Relaxed structures: ZrS2

The crystal structure of ZrS2 was changed from P42/nmc to P21/c, I41/amd or octahedral (1T). The composition was held, and the atoms and the lattice relaxed within each structure's symmetry.

ZrS2 (P42/nmc), unstable to distortion according to a learned potential, relaxed in PBE+D3(BJ) (VASP):
{"group": "P4_2/nmc", "origin": 2, "cell": {"a": 4.374, "c": 6.312}, "sites": [["S", "4d", 0.25, 0.25, 0.0455], ["Zr", "2b", 0.25, 0.75, 0.75]]}

ZrS2 (P21/c), relaxed in PBE+D3(BJ) (VASP):
{"group": "P2_1/c", "cell": {"a": 6.012, "b": 6.402, "c": 6.22, "beta": 98.7}, "sites": [["S", "4e", 0.0871, 0.1223, 0.8015], ["S", "4e", 0.4197, 0.7271, 0.9977], ["Zr", "4e", 0.2883, 0.0592, 0.1985]]}

ZrS2 (I41/amd), relaxed in PBE+D3(BJ) (VASP):
{"group": "I4_1/amd", "origin": 2, "cell": {"a": 5.06, "c": 10.688}, "sites": [["S", "8e", 0, 0.25, 0.1378], ["Zr", "4b", 0, 0.25, 0.375]]}
